Relaxed structures: Co3InN

In Co3InN, one In atom in 7 was replaced by Cd or Bi. All runs used one cell of 35 atoms, in which the atoms and the lattice relaxed.

Co3InN (Pm-3m), spin-polarized, relaxed in r2SCAN+rVV10:
{"group": "Pm-3m", "cell": {"a": 3.809}, "sites": [["Co", "3c", 0, 0.5, 0.5], ["In", "1a", 0, 0, 0], ["N", "1b", 0.5, 0.5, 0.5]]}

Cd substituting for In in Co3InN (Pm-3m), 1 in 7, spin-polarized, relaxed in r2SCAN:
{"group": "R-3", "cell": {"a": 14.3, "c": 6.62}, "sites": [["Cd", "3a", 0, 0, 0], ["Co", "9e", 0, 0.5, 0], ["Co", "18f", 0.0239, 0.6193, 0.3327], ["Co", "18f", 0.024, 0.1198, 0.3355], ["Co", "18f", 0.0721, 0.8561, 0.9997], ["In", "18f", 0.0474, 0.2377, 0.6676], ["N", "3b", 0, 0, 0.5], ["N", "18f", 0.0475, 0.2374, 0.1663]]}

Cd substituting for In in Co3InN (Pm-3m), 1 in 7, spin-polarized, relaxed in PBEsol:
{"group": "R-3", "cell": {"a": 14.181, "c": 6.564}, "sites": [["Cd", "3a", 0, 0, 0], ["Co", "9e", 0, 0.5, 0], ["Co", "18f", 0.0239, 0.6192, 0.3329], ["Co", "18f", 0.024, 0.1198, 0.3355], ["Co", "18f", 0.072, 0.8561, 0.9998], ["In", "18f", 0.0475, 0.2377, 0.6675], ["N", "3b", 0, 0, 0.5], ["N", "18f", 0.0475, 0.2374, 0.1664]]}

Cd substituting for In in Co3InN (Pm-3m), 1 in 7, spin-polarized, relaxed in r2SCAN+rVV10:
{"group": "R-3", "cell": {"a": 14.249, "c": 6.597}, "sites": [["Cd", "3a", 0, 0, 0], ["Co", "9e", 0, 0.5, 0], ["Co", "18f", 0.0239, 0.6192, 0.3326], ["Co", "18f", 0.0239, 0.1197, 0.3354], ["Co", "18f", 0.0721, 0.8561, 0.9997], ["In", "18f", 0.0474, 0.2377, 0.6676], ["N", "3b", 0, 0, 0.5], ["N", "18f", 0.0475, 0.2374, 0.1663]]}

Bi substituting for In in Co3InN (Pm-3m), 1 in 7, spin-polarized, relaxed in r2SCAN:
{"group": "R-3", "cell": {"a": 14.352, "c": 6.643}, "sites": [["Bi", "3a", 0, 0, 0], ["Co", "9e", 0, 0.5, 0], ["Co", "18f", 0.0239, 0.6191, 0.3331], ["Co", "18f", 0.0241, 0.1207, 0.3371], ["Co", "18f", 0.0724, 0.8554, 0.9999], ["In", "18f", 0.0475, 0.2384, 0.6669], ["N", "3b", 0, 0, 0.5], ["N", "18f", 0.0478, 0.2389, 0.1671]]}

Bi substituting for In in Co3InN (Pm-3m), 1 in 7, spin-polarized, relaxed in PBEsol:
{"group": "R-3", "cell": {"a": 14.242, "c": 6.593}, "sites": [["Bi", "3a", 0, 0, 0], ["Co", "9e", 0, 0.5, 0], ["Co", "18f", 0.0239, 0.6192, 0.3331], ["Co", "18f", 0.024, 0.1207, 0.337], ["Co", "18f", 0.0723, 0.8555, 0.9998], ["In", "18f", 0.0475, 0.2384, 0.667], ["N", "3b", 0, 0, 0.5], ["N", "18f", 0.0478, 0.2389, 0.167]]}

Bi substituting for In in Co3InN (Pm-3m), 1 in 7, spin-polarized, relaxed in r2SCAN+rVV10:
{"group": "R-3", "cell": {"a": 14.302, "c": 6.62}, "sites": [["Bi", "3a", 0, 0, 0], ["Co", "9e", 0, 0.5, 0], ["Co", "18f", 0.0239, 0.619, 0.3331], ["Co", "18f", 0.0241, 0.1206, 0.337], ["Co", "18f", 0.0724, 0.8555, 0.9999], ["In", "18f", 0.0474, 0.2384, 0.6669], ["N", "3b", 0, 0, 0.5], ["N", "18f", 0.0478, 0.2389, 0.1671]]}
